Relaxed structures: GaAl3As2Sb2

One point defect at a time was put into GaAl3As2Sb2: Al vacancy (site 3 of 3); Sb-on-As antisite (next to 4 Al); Ga-on-Sb antisite (next to 3 Al and 1 Ga). The perfect cell has 32 atoms. Its lattice was held, and the atoms relaxed.

GaAl3As2Sb2 (R3m), relaxed in SG4 (VASP):
{"group": "R3m", "cell": {"a": 4.178, "c": 40.996}, "sites": [["Al", "3a", 0, 0, 0.0028], ["Al", "3a", 0, 0, 0.247], ["Al", "3a", 0, 0, 0.7472], ["As", "3a", 0, 0, 0.1872], ["As", "3a", 0, 0, 0.6872], ["Ga", "3a", 0, 0, 0.5025], ["Sb", "3a", 0, 0, 0.4381], ["Sb", "3a", 0, 0, 0.938]]}

A neutral Al vacancy (site 3 of 3) in GaAl3As2Sb2 (R3m), 32-atom cell, relaxed in r2SCAN (VASP):
{"group": "R3m", "cell": {"a": 8.388, "c": 41.147}, "sites": [["Al", "3a", 0, 0, 0.0024], ["Al", "3a", 0, 0, 0.7463], ["Al", "9b", 0.0002, 0.5001, 0.7467], ["Al", "9b", 0.0011, 0.5005, 0.0011], ["Al", "9b", 0.0044, 0.5022, 0.2477], ["As", "3a", 0, 0, 0.1924], ["As", "3a", 0, 0, 0.6862], ["As", "9b", 0.1669, 0.3338, 0.0203], ["As", "9b", 0.1673, 0.3345, 0.5211], ["Ga", "3a", 0, 0, 0.5035], ["Ga", "9b", 0.1715, 0.343, 0.8373], ["Sb", "3a", 0, 0, 0.4385], ["Sb", "3a", 0, 0, 0.9375], ["Sb", "9b", 0.0001, 0.5001, 0.4385], ["Sb", "9b", 0.0318, 0.5159, 0.936]]}

A neutral Al vacancy (site 3 of 3) in GaAl3As2Sb2 (R3m), 32-atom cell, relaxed in PBEsol (GPAW):
{"group": "R3m", "cell": {"a": 8.376, "c": 41.068}, "sites": [["Al", "3a", 0, 0, 0.0021], ["Al", "3a", 0, 0, 0.7461], ["Al", "9b", 0.0003, 0.5002, 0.7468], ["Al", "9b", 0.0022, 0.5011, 0.0002], ["Al", "9b", 0.0085, 0.5042, 0.2484], ["As", "3a", 0, 0, 0.1945], ["As", "3a", 0, 0, 0.6853], ["As", "9b", 0.167, 0.334, 0.02], ["As", "9b", 0.1673, 0.3347, 0.5215], ["Ga", "3a", 0, 0, 0.5035], ["Ga", "9b", 0.172, 0.3439, 0.8377], ["Sb", "3a", 0, 0, 0.4386], ["Sb", "3a", 0, 0, 0.9372], ["Sb", "9b", 0.0002, 0.5001, 0.4388], ["Sb", "9b", 0.0464, 0.5232, 0.935]]}

A neutral Al vacancy (site 3 of 3) in GaAl3As2Sb2 (R3m), 32-atom cell, relaxed in SG4 (VASP):
{"group": "R3m", "cell": {"a": 8.355, "c": 40.996}, "sites": [["Al", "3a", 0, 0, 0.0022], ["Al", "3a", 0, 0, 0.7456], ["Al", "9b", 0.0004, 0.5002, 0.7466], ["Al", "9b", 0.0025, 0.5012, 0.0001], ["Al", "9b", 0.0108, 0.5054, 0.2485], ["As", "3a", 0, 0, 0.1949], ["As", "3a", 0, 0, 0.6849], ["As", "9b", 0.1671, 0.3342, 0.0199], ["As", "9b", 0.1673, 0.3346, 0.5215], ["Ga", "3a", 0, 0, 0.5039], ["Ga", "9b", 0.1721, 0.3441, 0.8381], ["Sb", "3a", 0, 0, 0.4388], ["Sb", "3a", 0, 0, 0.9372], ["Sb", "9b", 0.0005, 0.5003, 0.4391], ["Sb", "9b", 0.0527, 0.5263, 0.9347]]}

A neutral Sb-on-As antisite (next to 4 Al) in GaAl3As2Sb2 (R3m), 32-atom cell, relaxed in r2SCAN (VASP):
{"group": "R3m", "cell": {"a": 8.388, "c": 41.147}, "sites": [["Al", "3a", 0, 0, 0.2514], ["Al", "3a", 0, 0, 0.5022], ["Al", "3a", 0, 0, 0.7463], ["Al", "9b", 0.0001, 0.5001, 0.7471], ["Al", "9b", 0.0143, 0.5072, 0.5016], ["Al", "9b", 0.1672, 0.3343, 0.5806], ["As", "3a", 0, 0, 0.6874], ["As", "9b", 0.0004, 0.5002, 0.1873], ["As", "9b", 0.1668, 0.3335, 0.0208], ["Ga", "3a", 0, 0, 0.0024], ["Ga", "9b", 0.1675, 0.3351, 0.3359], ["Sb", "3a", 0, 0, 0.1877], ["Sb", "3a", 0, 0, 0.4376], ["Sb", "3a", 0, 0, 0.9379], ["Sb", "9b", 0.0022, 0.5011, 0.4371], ["Sb", "9b", 0.1688, 0.3376, 0.2719]]}

A neutral Sb-on-As antisite (next to 4 Al) in GaAl3As2Sb2 (R3m), 32-atom cell, relaxed in PBEsol (GPAW):
{"group": "R3m", "cell": {"a": 8.376, "c": 41.068}, "sites": [["Al", "3a", 0, 0, 0.2514], ["Al", "3a", 0, 0, 0.5021], ["Al", "3a", 0, 0, 0.7464], ["Al", "9b", 0.0002, 0.5001, 0.7472], ["Al", "9b", 0.0137, 0.5069, 0.5016], ["Al", "9b", 0.1672, 0.3344, 0.5807], ["As", "3a", 0, 0, 0.6873], ["As", "9b", 0.0007, 0.5004, 0.1872], ["As", "9b", 0.1668, 0.3335, 0.0207], ["Ga", "3a", 0, 0, 0.0025], ["Ga", "9b", 0.1674, 0.3348, 0.336], ["Sb", "3a", 0, 0, 0.1877], ["Sb", "3a", 0, 0, 0.4376], ["Sb", "3a", 0, 0, 0.938], ["Sb", "9b", 0.0021, 0.501, 0.4372], ["Sb", "9b", 0.1688, 0.3377, 0.2719]]}

A neutral Sb-on-As antisite (next to 4 Al) in GaAl3As2Sb2 (R3m), 32-atom cell, relaxed in SG4 (VASP):
{"group": "R3m", "cell": {"a": 8.355, "c": 40.996}, "sites": [["Al", "3a", 0, 0, 0.2515], ["Al", "3a", 0, 0, 0.5022], ["Al", "3a", 0, 0, 0.7462], ["Al", "9b", 0.0002, 0.5001, 0.7469], ["Al", "9b", 0.0146, 0.5073, 0.5017], ["Al", "9b", 0.1673, 0.3345, 0.5804], ["As", "3a", 0, 0, 0.6871], ["As", "9b", 0.001, 0.5005, 0.1871], ["As", "9b", 0.1668, 0.3335, 0.0205], ["Ga", "3a", 0, 0, 0.0027], ["Ga", "9b", 0.1675, 0.335, 0.3362], ["Sb", "3a", 0, 0, 0.1877], ["Sb", "3a", 0, 0, 0.4376], ["Sb", "3a", 0, 0, 0.9382], ["Sb", "9b", 0.0021, 0.501, 0.4373], ["Sb", "9b", 0.1691, 0.3382, 0.2721]]}

A neutral Ga-on-Sb antisite (next to 3 Al and 1 Ga) in GaAl3As2Sb2 (R3m), 32-atom cell, relaxed in r2SCAN (VASP):
{"group": "R3m", "cell": {"a": 8.388, "c": 41.147}, "sites": [["Al", "3a", 0, 0, 0.0032], ["Al", "3a", 0, 0, 0.2467], ["Al", "3a", 0, 0, 0.7475], ["Al", "9b", 0, 0.5, 0.0026], ["Al", "9b", 0.1674, 0.3349, 0.5801], ["Al", "9b", 0.1751, 0.3501, 0.0804], ["As", "3a", 0, 0, 0.1871], ["As", "3a", 0, 0, 0.6875], ["As", "9b", 0.0015, 0.5008, 0.1875], ["As", "9b", 0.1669, 0.3338, 0.0207], ["Ga", "3a", 0, 0, 0.4404], ["Ga", "3a", 0, 0, 0.4991], ["Ga", "9b", 0.0031, 0.5015, 0.5027], ["Sb", "3a", 0, 0, 0.9386], ["Sb", "9b", 0.1668, 0.3337, 0.2712], ["Sb", "9b", 0.1676, 0.3352, 0.7713]]}

A neutral Ga-on-Sb antisite (next to 3 Al and 1 Ga) in GaAl3As2Sb2 (R3m), 32-atom cell, relaxed in PBEsol (GPAW):
{"group": "R3m", "cell": {"a": 8.376, "c": 41.068}, "sites": [["Al", "3a", 0, 0, 0.2477], ["Al", "3a", 0, 0, 0.5031], ["Al", "3a", 0, 0, 0.7469], ["Al", "9b", 0.1668, 0.3336, 0.8358], ["Al", "9b", 0.1676, 0.3353, 0.0803], ["Al", "9b", 0.1748, 0.3496, 0.5803], ["As", "3a", 0, 0, 0.1875], ["As", "3a", 0, 0, 0.6871], ["As", "9b", 0.0015, 0.5007, 0.6874], ["As", "9b", 0.1668, 0.3337, 0.5205], ["Ga", "3a", 0, 0, 0.9408], ["Ga", "3a", 0, 0, 0.9996], ["Ga", "9b", 0.0026, 0.5013, 0.0026], ["Sb", "3a", 0, 0, 0.4387], ["Sb", "9b", 0.1669, 0.3339, 0.7712], ["Sb", "9b", 0.1679, 0.3358, 0.2713]]}

A neutral Ga-on-Sb antisite (next to 3 Al and 1 Ga) in GaAl3As2Sb2 (R3m), 32-atom cell, relaxed in SG4 (VASP):
{"group": "R3m", "cell": {"a": 8.355, "c": 40.996}, "sites": [["Al", "3a", 0, 0, 0.0036], ["Al", "3a", 0, 0, 0.2466], ["Al", "3a", 0, 0, 0.7477], ["Al", "9b", 0.1668, 0.3337, 0.3361], ["Al", "9b", 0.1678, 0.3355, 0.58], ["Al", "9b", 0.1767, 0.3534, 0.0802], ["As", "3a", 0, 0, 0.1869], ["As", "3a", 0, 0, 0.6875], ["As", "9b", 0.0013, 0.5007, 0.1872], ["As", "9b", 0.167, 0.334, 0.0205], ["Ga", "3a", 0, 0, 0.4412], ["Ga", "3a", 0, 0, 0.4998], ["Ga", "9b", 0.0025, 0.5013, 0.5027], ["Sb", "3a", 0, 0, 0.9389], ["Sb", "9b", 0.167, 0.334, 0.2713], ["Sb", "9b", 0.1685, 0.337, 0.7713]]}
